Relaxed structures: HfZrSe4

Sheets with different numbers of (100) layers were taken from layered HfZrSe4, stacked as in the bulk. Indices refer to the conventional cell of the ordered crystal (C2/m). On the hexagonal axes of the simpler crystal in which Zr and Hf aren't told apart, (100) is of the type {0001}. Each sheet stands free in vacuum, and its atoms and in-plane lattice relaxed.

A sheet of HfZrSe4 (C2/m), 4 layers, relaxed in PBE+D3(BJ) (GPAW):
24
Lattice="6.4524 0 0 0 3.7334 0 0 0 34.3602" pbc="T T F"
Se 2.161 0 6.496
Se 5.367 1.867 6.493
Zr 6.45 0 8.094
Hf 3.225 1.867 8.085
Se 4.286 0 9.678
Se 1.086 1.867 9.683
Se 2.137 0 12.561
Se 5.386 1.867 12.565
Hf 6.448 0 14.153
Zr 3.222 1.867 14.154
Se 4.308 0 15.746
Se 1.058 1.867 15.742
Se 2.158 0 18.618
Se 5.36 1.867 18.614
Zr 6.446 0 20.206
Hf 3.22 1.867 20.207
Se 4.283 0 21.795
Se 1.08 1.867 21.799
Se 2.13 0 24.677
Se 5.383 1.867 24.682
Hf 6.443 0 26.275
Zr 3.219 1.867 26.266
Se 4.302 0 27.867
Se 1.055 1.867 27.864
